Cubic Rb2BiIO6 from first principles

Rb2BiIO6 was derived from K2BiIO6 (Fm-3m) by replacing K by Rb.

We optimised the atoms and lattice with plane-wave HSE06 in VASP, keeping the symmetry. We then ran G0W0@HSE06 (VASP) on the result. For comparison we relaxed it with r2SCAN (VASP).

Computing times, on virtual CPUs of a shared Intel Xeon server
Method | k-points | One run
HSE06 (VASP) | 3×3×3 | not given
r2SCAN (VASP) | 6×6×6 | not given
r2SCAN+D4 (VASP) | 6×6×6 | not given
TASK (GPAW) | 6×6×6 | 6.3 min on 2 CPUs
TASK (VASP) | 6×6×6 | not given
PBE0 (VASP) | 3×3×3 | not given
G0W0@HSE06 (VASP) | 2×2×2 | not given
evGW0@r2SCAN (VASP) | 2×2×2 | not given
One run is the wall time to compute the 10-atom cell from scratch, at fixed geometry with those k-points, plus any analysis of its bands, orbitals and charges, which differs between methods. Semilocal runs correct the energies, forces and stresses of HSE06 (VASP) and PBE0 (VASP) for a coarse k-mesh, and a single run's time leaves them out.

The G0W0@HSE06 gap is rough, as its basis and k-mesh aren't fully converged. Spin-orbit coupling is left out of the properties listed below, though the crystal holds Bi and I. The formation energy's elemental references include the I2 molecule. The HSE06 k-mesh is coarse, which can put its gap about 0.05 eV off. A review of the runs doubts the band gap from PBE0 (VASP), as the k-points may have missed a band edge, or a crossing of bands.

The crystal is cubic (Fm-3m). Its primitive cell in extended XYZ format, in Å:
10
Lattice="0 4.223 4.223 4.223 0 4.223 4.223 4.223 0" pbc="T T T"
O 2.34 4.223 4.223
O 6.106 4.223 4.223
O 4.223 2.34 4.223
O 4.223 6.106 4.223
O 4.223 4.223 2.34
O 4.223 4.223 6.106
Rb 2.111 2.111 2.111
Rb 6.334 6.334 6.334
I 4.223 4.223 4.223
Bi 0 0 0

At 0 K, PBEsol in the program VASP finds no imaginary vibration at the zone centre, though local-orbital LDA in the program SIESTA finds it unstable, with imaginary vibration at the zone centre (down to 31i cm⁻¹).

Property | HSE06 | G0W0@HSE06 | r2SCAN
Band gap (eV) | 2.40 | 3.05 | 1.69
Formation energy (eV/atom) | −1.031 | n/a | −1.223
Volume per atom (Å³) | 15.06 | n/a | 15.14
Harmonic-mean electron mass (m_e) | n/a | n/a | 0.306

In HSE06 the gap is indirect. In Quantum ESPRESSO, PBEsol gives a band gap of 0.71 eV (while in VASP it gives 0.99 eV) and a formation energy of −1.067 eV/atom (while in VASP it gives −1.184 eV/atom). The self-consistent evGW0@r2SCAN in the program VASP gives a band gap of 2.89 eV. Local-orbital LDA in the program SIESTA disagrees on the band gap, giving 0.30 eV.